Relaxed structures: La2O

One point defect at a time was put into La2O: O vacancy; La vacancy (14-fold site); H interstitial. The perfect cell has 24 atoms. Its lattice was held, and the atoms relaxed.

La2O (P4/mmm), relaxed in r2SCAN+rVV10:
{"group": "P4/mmm", "cell": {"a": 3.652, "c": 5.112}, "sites": [["La", "1a", 0, 0, 0], ["La", "1d", 0.5, 0.5, 0.5], ["O", "1b", 0, 0, 0.5]]}

A neutral O vacancy in La2O (P4/mmm), 24-atom cell, relaxed in r2SCAN:
{"group": "I4/mmm", "cell": {"a": 10.381, "c": 10.278}, "sites": [["La", "4d", 0, 0.5, 0.25], ["La", "4e", 0, 0, 0.2357], ["La", "8f", 0.25, 0.25, 0.25], ["La", "8i", 0, 0.2504, 0], ["La", "8j", 0, 0.2596, 0.5], ["O", "2a", 0, 0, 0], ["O", "4c", 0, 0.5, 0], ["O", "8h", 0.2486, 0.2486, 0.5]]}

A neutral O vacancy in La2O (P4/mmm), 24-atom cell, relaxed in PBEsol:
{"group": "I4/mmm", "cell": {"a": 10.219, "c": 10.125}, "sites": [["La", "4d", 0, 0.5, 0.25], ["La", "4e", 0, 0, 0.2384], ["La", "8f", 0.25, 0.25, 0.25], ["La", "8i", 0, 0.2505, 0], ["La", "8j", 0, 0.2576, 0.5], ["O", "2a", 0, 0, 0], ["O", "4c", 0, 0.5, 0], ["O", "8h", 0.2495, 0.2495, 0.5]]}

A neutral O vacancy in La2O (P4/mmm), 24-atom cell, relaxed in r2SCAN+rVV10:
{"group": "I4/mmm", "cell": {"a": 10.329, "c": 10.224}, "sites": [["La", "4d", 0, 0.5, 0.25], ["La", "4e", 0, 0, 0.2372], ["La", "8f", 0.25, 0.25, 0.25], ["La", "8i", 0, 0.2503, 0], ["La", "8j", 0, 0.2585, 0.5], ["O", "2a", 0, 0, 0], ["O", "4c", 0, 0.5, 0], ["O", "8h", 0.249, 0.249, 0.5]]}

A neutral La vacancy (14-fold site) in La2O (P4/mmm), 24-atom cell, relaxed in r2SCAN:
{"group": "I4/mmm", "cell": {"a": 10.381, "c": 10.278}, "sites": [["La", "2b", 0, 0, 0.5], ["La", "4c", 0, 0.5, 0], ["La", "8h", 0.2462, 0.2462, 0], ["La", "16n", 0, 0.2493, 0.2498], ["O", "4d", 0, 0.5, 0.25], ["O", "4e", 0, 0, 0.2661], ["O", "8f", 0.25, 0.25, 0.25]]}

A neutral La vacancy (14-fold site) in La2O (P4/mmm), 24-atom cell, relaxed in PBEsol:
{"group": "I4/mmm", "cell": {"a": 10.219, "c": 10.125}, "sites": [["La", "2b", 0, 0, 0.5], ["La", "4c", 0, 0.5, 0], ["La", "8h", 0.2466, 0.2466, 0.5], ["La", "16n", 0, 0.2474, 0.2453], ["O", "4d", 0, 0.5, 0.25], ["O", "4e", 0, 0, 0.258], ["O", "8f", 0.25, 0.25, 0.25]]}

A neutral La vacancy (14-fold site) in La2O (P4/mmm), 24-atom cell, relaxed in r2SCAN+rVV10:
{"group": "I4/mmm", "cell": {"a": 10.329, "c": 10.224}, "sites": [["La", "2b", 0, 0, 0.5], ["La", "4c", 0, 0.5, 0], ["La", "8h", 0.2481, 0.2481, 0], ["La", "16n", 0, 0.2487, 0.2483], ["O", "4d", 0, 0.5, 0.25], ["O", "4e", 0, 0, 0.2632], ["O", "8f", 0.25, 0.25, 0.25]]}

A neutral H interstitial in La2O (P4/mmm), 24-atom cell, relaxed in r2SCAN:
{"group": "I4/mmm", "cell": {"a": 10.381, "c": 10.278}, "sites": [["H", "2a", 0, 0, 0], ["La", "4d", 0, 0.5, 0.25], ["La", "4e", 0, 0, 0.2567], ["La", "8f", 0.25, 0.25, 0.25], ["La", "8i", 0, 0.2498, 0], ["La", "8j", 0, 0.2574, 0.5], ["O", "16n", 0, 0.2482, 0.2525]]}

A neutral H interstitial in La2O (P4/mmm), 24-atom cell, relaxed in PBEsol:
{"group": "I4/mmm", "cell": {"a": 10.219, "c": 10.125}, "sites": [["H", "2a", 0, 0, 0], ["La", "4d", 0, 0.5, 0.25], ["La", "4e", 0, 0, 0.2558], ["La", "8f", 0.25, 0.25, 0.25], ["La", "8i", 0, 0.2505, 0], ["La", "8j", 0, 0.2539, 0.5], ["O", "16n", 0, 0.2497, 0.2512]]}

A neutral H interstitial in La2O (P4/mmm), 24-atom cell, relaxed in r2SCAN+rVV10:
{"group": "I4/mmm", "cell": {"a": 10.329, "c": 10.224}, "sites": [["H", "2a", 0, 0, 0], ["La", "4d", 0, 0.5, 0.25], ["La", "4e", 0, 0, 0.2567], ["La", "8f", 0.25, 0.25, 0.25], ["La", "8i", 0, 0.2507, 0], ["La", "8j", 0, 0.2573, 0.5], ["O", "16n", 0, 0.2483, 0.2521]]}
